Relaxed structures: MgZn3S4

In MgZn3S4, one S atom in 16 was replaced by Cl, Se or Sb. All runs used one cell of 32 atoms, in which the atoms and the lattice relaxed.

MgZn3S4 (I-42m), relaxed in r2SCAN (VASP):
{"group": "I-42m", "cell": {"a": 5.459, "c": 10.886}, "sites": [["Mg", "2a", 0, 0, 0], ["S", "8i", 0.2425, 0.2425, 0.3719], ["Zn", "2b", 0, 0, 0.5], ["Zn", "4d", 0, 0.5, 0.25]]}

Cl substituting for S in MgZn3S4 (I-42m), 1 in 16, relaxed in r2SCAN (VASP):
32
Lattice="-5.5031 -5.5031 0 -5.4936 5.4936 0.0101 5.5085 -0.0054 -10.9602" pbc="T T T"
Mg -5.489 -0.014 -10.945
S -1.386 -1.444 -9.571
S -4.077 1.414 -9.553
S 1.444 1.386 -9.571
S -1.414 4.077 -9.553
Zn -2.593 0.109 -8.355
Zn -0.109 2.593 -8.355
Zn 0.026 -2.749 -8.214
Zn 2.749 -0.026 -8.214
S -1.34 -4.164 -6.898
S 1.336 -1.336 -6.878
Cl -4.155 -1.348 -6.837
S -1.323 1.323 -6.844
Zn 0.021 -0.021 -5.455
Mg -2.753 2.753 -5.471
Mg -2.724 -2.779 -5.443
Zn -5.652 0.149 -5.294
S -4.159 -4.175 -4.078
S -1.328 -1.344 -4.078
S -6.85 -1.359 -4.046
S -4.144 1.347 -4.046
Zn -5.491 -2.776 -2.733
Zn -8.255 -0.013 -2.702
Zn -2.727 -0.012 -2.733
Zn -5.49 2.752 -2.702
S -4.076 -1.427 -1.432
S -6.907 1.404 -1.392
S -1.405 1.405 -1.405
S -4.081 4.081 -1.375
Zn -2.755 -2.748 -0.027
Mg -5.478 -0.025 -0.026
Zn -2.735 2.735 -0.014

Cl substituting for S in MgZn3S4 (I-42m), 1 in 16, relaxed in PBEsol (VASP):
32
Lattice="-5.482 -5.482 0 -5.4685 5.4685 0.0082 5.4835 -0.0015 -10.9085" pbc="T T T"
Mg 5.484 -0.002 -10.907
S -1.389 -1.446 -9.522
S -4.053 1.408 -9.502
S 1.446 1.389 -9.522
S -1.408 4.053 -9.502
Zn -2.576 0.106 -8.31
Zn -0.106 2.576 -8.31
Zn 0.021 -2.74 -8.177
Zn 2.74 -0.021 -8.177
S -1.33 -4.152 -6.871
S 1.326 -1.326 -6.858
Cl -4.154 -1.328 -6.829
S -1.309 1.309 -6.807
Mg -2.718 -2.764 -5.424
Zn 0.028 -0.028 -5.429
Mg -2.743 2.743 -5.443
Zn -5.624 0.142 -5.275
S -4.152 -4.159 -4.056
S -1.323 -1.33 -4.056
S -6.815 -1.35 -4.021
S -4.132 1.333 -4.021
Zn -5.47 -2.763 -2.715
Zn -8.22 -0.004 -2.698
Zn -2.719 -0.012 -2.715
Zn -5.478 2.738 -2.698
S -4.05 -1.432 -1.423
S -6.883 1.401 -1.39
S -1.408 1.408 -1.4
S -4.061 4.061 -1.389
Zn -2.74 -2.742 -0.016
Mg -5.455 -0.027 -0.024
Zn -2.733 2.733 -0.018

Se substituting for S in MgZn3S4 (I-42m), 1 in 16, relaxed in r2SCAN (VASP):
32
Lattice="-5.4787 -5.4787 0 -5.4746 5.4746 0.0042 5.4809 -0.0022 -10.9245" pbc="T T T"
Mg -0.004 -5.474 -10.913
Zn -2.726 -2.752 -10.914
S -1.383 -1.417 -9.544
S -4.06 1.424 -9.539
S 1.417 1.383 -9.544
S -1.424 4.06 -9.539
Zn 0.01 -2.741 -8.193
Zn -2.686 0.032 -8.245
Zn 2.741 -0.01 -8.193
Zn -0.032 2.686 -8.245
S -1.331 -4.147 -6.869
Se -4.141 -1.338 -6.854
S 1.333 -1.333 -6.863
S -1.322 1.322 -6.859
Zn 0.01 -0.01 -5.466
Mg -2.735 2.735 -5.462
Mg -2.689 -2.789 -5.393
Zn -5.518 0.04 -5.406
S -4.157 -4.172 -4.043
S -6.829 -1.33 -4.042
S -1.307 -1.322 -4.043
S -4.149 1.35 -4.042
Zn -5.486 -2.746 -2.737
Zn -8.23 -0.017 -2.699
Zn -2.733 0.008 -2.737
Zn -5.462 2.751 -2.699
S -4.072 -1.406 -1.432
S -6.893 1.414 -1.399
S -1.409 1.409 -1.398
S -4.066 4.066 -1.361
Zn -2.757 -2.722 -0.028
Mg -5.473 -0.006 -0.028

Se substituting for S in MgZn3S4 (I-42m), 1 in 16, relaxed in PBEsol (VASP):
32
Lattice="-5.4497 -5.4497 0 -5.4448 5.4448 0.0045 5.4517 -0.002 -10.8666" pbc="T T T"
Mg -0.005 -5.444 -10.855
Zn -2.714 -2.735 -10.858
S -1.382 -1.416 -9.49
S -4.033 1.422 -9.482
S 1.416 1.382 -9.49
S -1.422 4.033 -9.482
Zn -2.673 0.031 -8.204
Zn -0.031 2.673 -8.204
Zn 0.007 -2.724 -8.149
Zn 2.724 -0.007 -8.149
S -1.315 -4.135 -6.84
Se -4.12 -1.33 -6.82
S 1.318 -1.318 -6.832
S -1.31 1.31 -6.83
Mg -2.668 -2.781 -5.361
Zn -5.486 0.036 -5.374
Zn 0.006 -0.006 -5.438
Mg -2.72 2.72 -5.435
S -4.143 -4.155 -4.017
S -6.788 -1.317 -4.015
S -1.295 -1.306 -4.017
S -4.132 1.338 -4.015
Zn -5.457 -2.729 -2.721
Zn -8.186 -0.013 -2.686
Zn -2.72 0.007 -2.721
Zn -5.437 2.736 -2.686
S -4.04 -1.41 -1.428
S -6.859 1.409 -1.396
S -1.408 1.408 -1.396
S -4.039 4.039 -1.361
Zn -2.737 -2.713 -0.023
Mg -5.439 -0.011 -0.029

Sb substituting for S in MgZn3S4 (I-42m), 1 in 16, spin-polarized, relaxed in r2SCAN (VASP):
32
Lattice="-5.4927 -5.4927 0 -5.4378 5.4378 0.012 5.4772 0.0155 -11.1357" pbc="T T T"
Mg -0.04 -5.453 -11.091
Zn -2.714 -2.779 -11.106
S -1.333 -1.432 -9.778
S 1.432 1.333 -9.778
S -4.039 1.445 -9.763
S -1.445 4.039 -9.763
Zn -2.637 0.049 -8.505
Zn -0.049 2.637 -8.505
Zn 0.013 -2.727 -8.352
Zn 2.727 -0.013 -8.352
S -1.329 -4.164 -6.998
Sb -4.115 -1.378 -7.001
S 1.329 -1.329 -7
S -1.311 1.311 -7.023
Zn 0.008 -0.008 -5.594
Mg -2.709 2.709 -5.573
Zn -5.509 0.016 -5.364
Mg -2.59 -2.902 -5.307
S -4.194 -4.229 -4.085
S -6.879 -1.359 -4.075
S -1.263 -1.299 -4.085
S -4.133 1.386 -4.075
Zn -5.511 -2.773 -2.795
Zn -2.719 0.018 -2.795
Zn -8.248 -0.072 -2.682
Zn -5.421 2.756 -2.682
S -4.074 -1.419 -1.533
S -6.878 1.385 -1.431
S -1.4 1.4 -1.425
S -4.046 4.046 -1.313
Zn -2.79 -2.703 -0.082
Mg -5.443 -0.05 -0.081

Sb substituting for S in MgZn3S4 (I-42m), 1 in 16, spin-polarized, relaxed in PBEsol (VASP):
32
Lattice="-5.4689 -5.4689 0 -5.4091 5.4091 0.0156 5.4545 0.0144 -11.0976" pbc="T T T"
Zn -2.695 -2.774 -11.066
Mg -0.038 -5.431 -11.044
S -1.326 -1.437 -9.739
S 1.437 1.326 -9.739
S -4.008 1.442 -9.719
S -1.442 4.008 -9.719
Zn -2.613 0.047 -8.482
Zn -0.047 2.613 -8.482
Zn 0.012 -2.721 -8.318
Zn 2.721 -0.012 -8.318
S -1.31 -4.159 -6.979
Sb -4.1 -1.369 -6.984
S 1.318 -1.318 -6.983
S -1.295 1.295 -7.004
Zn 0.011 -0.011 -5.575
Mg -2.691 2.691 -5.556
Mg -2.574 -2.895 -5.287
Zn -5.478 0.009 -5.332
S -4.185 -4.216 -4.068
S -6.847 -1.35 -4.052
S -1.253 -1.284 -4.068
S -4.119 1.378 -4.052
Zn -5.488 -2.763 -2.785
Zn -2.706 0.019 -2.785
Zn -8.213 -0.072 -2.666
Zn -5.397 2.744 -2.666
S -4.05 -1.419 -1.54
S -6.852 1.383 -1.427
S -1.395 1.395 -1.424
S -4.02 4.02 -1.305
Zn -2.781 -2.688 -0.084
Mg -5.415 -0.054 -0.083
